Relaxed structures: PtMoSe4

In PtMoSe4, every Mo atom was replaced by W or Re. Each began in the structure of PtMoSe4, and the atoms and the lattice relaxed within its symmetry.

PtMoSe4 (P2/m), unstable to distortion according to a learned potential, relaxed in rev-vdW-DF2 (VASP):
{"group": "P2/m", "cell": {"a": 5.468, "b": 3.541, "c": 6.569, "beta": 91.28}, "sites": [["Mo", "1a", 0, 0, 0], ["Pt", "1f", 0, 0.5, 0.5], ["Se", "2m", 0.2541, 0, 0.3283], ["Se", "2n", 0.265, 0.5, 0.8292]]}

PtMoSe4 (P2/m), unstable to distortion according to a learned potential, relaxed in vdW-DF2 (SIESTA):
{"group": "P2/m", "cell": {"a": 6.003, "b": 3.731, "c": 6.722, "beta": 91.06}, "sites": [["Mo", "1a", 0, 0, 0], ["Pt", "1f", 0, 0.5, 0.5], ["Se", "2m", 0.2433, 0, 0.3289], ["Se", "2n", 0.251, 0.5, 0.8337]]}

PtWSe4 (P2/m), unstable to distortion according to a learned potential, relaxed in vdW-DF2 (SIESTA):
{"group": "P2/m", "cell": {"a": 6.058, "b": 3.736, "c": 6.71, "beta": 91.58}, "sites": [["Pt", "1f", 0, 0.5, 0.5], ["Se", "2m", 0.241, 0, 0.3271], ["Se", "2n", 0.2489, 0.5, 0.8364], ["W", "1a", 0, 0, 0]]}

PtReSe4 (P2/m), unstable to distortion according to a learned potential, relaxed in vdW-DF2 (SIESTA) (doubtful: it relaxed to a cell whose proportions differ from the given one's by over 8%):
{"group": "P2/m", "cell": {"a": 5.902, "b": 3.699, "c": 6.766, "beta": 91.75}, "sites": [["Pt", "1f", 0, 0.5, 0.5], ["Re", "1a", 0, 0, 0], ["Se", "2m", 0.2437, 0, 0.328], ["Se", "2n", 0.2496, 0.5, 0.8387]]}
